Relaxed structures: CoPt2PdGe4

In CoPt2PdGe4, every Pt atom was replaced by Ni, Ru or Ir. Each began in the structure of CoPt2PdGe4, and the atoms and the lattice relaxed within its symmetry.

CoNi2PdGe4 (Pm), relaxed in PBEsol (VASP):
{"group": "Pm", "cell": {"a": 5.397, "b": 3.424, "c": 5.922, "beta": 90.43}, "sites": [["Co", "1a", 0.5095, 0, 0.3071], ["Ge", "1a", 0.2036, 0, 0.5698], ["Ge", "1a", 0.6706, 0, 0.9264], ["Ge", "1b", 0.3173, 0.5, 0.1009], ["Ge", "1b", 0.8003, 0.5, 0.4044], ["Ni", "1a", 0.0046, 0, 0.1943], ["Ni", "1b", 0.4976, 0.5, 0.6862], ["Pd", "1b", 0.9965, 0.5, 0.8109]]}

CoNi2PdGe4 (Pm), held on the lattice of CoPt2PdGe4, relaxed in PBEsol (VASP):
{"group": "Pm", "cell": {"a": 5.547, "b": 3.607, "c": 6.071, "beta": 90.19}, "sites": [["Co", "1a", 0.5047, 0, 0.3008], ["Ge", "1a", 0.2107, 0, 0.5748], ["Ge", "1a", 0.677, 0, 0.9235], ["Ge", "1b", 0.312, 0.5, 0.1045], ["Ge", "1b", 0.7926, 0.5, 0.4002], ["Ni", "1a", 0, 0, 0.2004], ["Ni", "1b", 0.5019, 0.5, 0.6883], ["Pd", "1b", 0.0012, 0.5, 0.8076]]}
